Relaxed structures: AgO

The amount of Li in AgO was varied, by putting it in place of one Ag atom in cells of 32, 16 and 8 atoms. In each cell the atoms and the lattice relaxed.

AgO (P42/mmc), relaxed in TPSS (VASP):
{"group": "P4_2/mmc", "cell": {"a": 3.271, "c": 5.547}, "sites": [["Ag", "2d", 0, 0.5, 0.5], ["O", "2e", 0, 0, 0.25]]}

Li substituting for Ag in AgO (P42/mmc), 6.25% Li, relaxed in PBEsol (VASP):
{"group": "Fmmm", "cell": {"a": 10.932, "b": 12.65, "c": 12.918}, "sites": [["Ag", "4b", 0, 0, 0.5], ["Ag", "8c", 0, 0.25, 0.25], ["Ag", "8h", 0, 0.2424, 0], ["Ag", "8i", 0, 0, 0.2572], ["Ag", "32p", 0.2483, 0.1252, 0.1235], ["Li", "4a", 0, 0, 0], ["O", "16o", 0.1226, 0.1297, 0.5], ["O", "16o", 0.125, 0.1212, 0], ["O", "32p", 0.1271, 0.1247, 0.2518]]}

Li substituting for Ag in AgO (P42/mmc), 6.25% Li, relaxed in PBE (SIESTA):
{"group": "Fmmm", "cell": {"a": 11.163, "b": 13.008, "c": 13.209}, "sites": [["Ag", "4a", 0, 0, 0], ["Ag", "8c", 0, 0.25, 0.25], ["Ag", "8h", 0, 0.2425, 0.5], ["Ag", "8i", 0, 0, 0.2451], ["Ag", "32p", 0.2483, 0.1252, 0.3765], ["Li", "4b", 0, 0, 0.5], ["O", "16o", 0.1227, 0.129, 0], ["O", "16o", 0.1242, 0.12, 0.5], ["O", "32p", 0.1268, 0.1249, 0.2485]]}

Li substituting for Ag in AgO (P42/mmc), 12.5% Li, relaxed in PBEsol (VASP):
{"group": "Immm", "cell": {"a": 6.222, "b": 6.468, "c": 10.917}, "sites": [["Ag", "2b", 0, 0.5, 0.5], ["Ag", "2c", 0, 0, 0.5], ["Ag", "2d", 0, 0.5, 0], ["Ag", "8k", 0.25, 0.25, 0.25], ["Li", "2a", 0, 0, 0], ["O", "8m", 0.2467, 0.5, 0.3742], ["O", "8m", 0.2498, 0, 0.3737]]}

Li substituting for Ag in AgO (P42/mmc), 12.5% Li, relaxed in PBE (SIESTA):
{"group": "Immm", "cell": {"a": 6.411, "b": 6.598, "c": 11.136}, "sites": [["Ag", "2b", 0, 0.5, 0.5], ["Ag", "2c", 0, 0, 0.5], ["Ag", "2d", 0, 0.5, 0], ["Ag", "8k", 0.25, 0.25, 0.25], ["Li", "2a", 0, 0, 0], ["O", "8m", 0.2496, 0, 0.374], ["O", "8m", 0.2498, 0, 0.1246]]}

Li substituting for Ag in AgO (P42/mmc), 25% Li, relaxed in PBEsol (VASP):
{"group": "Fmmm", "cell": {"a": 6.019, "b": 6.439, "c": 10.74}, "sites": [["Ag", "4b", 0, 0, 0.5], ["Ag", "8f", 0.25, 0.25, 0.25], ["Li", "4a", 0, 0, 0], ["O", "16n", 0.2496, 0, 0.3741]]}

Li substituting for Ag in AgO (P42/mmc), 25% Li, relaxed in PBE (Quantum ESPRESSO):
{"group": "Fmmm", "cell": {"a": 6.149, "b": 6.548, "c": 10.9}, "sites": [["Ag", "4b", 0, 0, 0.5], ["Ag", "8f", 0.25, 0.25, 0.25], ["Li", "4a", 0, 0, 0], ["O", "16n", 0.2499, 0, 0.3748]]}

Li substituting for Ag in AgO (P42/mmc), 25% Li, relaxed in TPSS (VASP):
{"group": "Fmmm", "cell": {"a": 6.083, "b": 6.516, "c": 10.866}, "sites": [["Ag", "4a", 0, 0, 0], ["Ag", "8f", 0.25, 0.25, 0.25], ["Li", "4b", 0, 0, 0.5], ["O", "16n", 0.2489, 0, 0.3746]]}
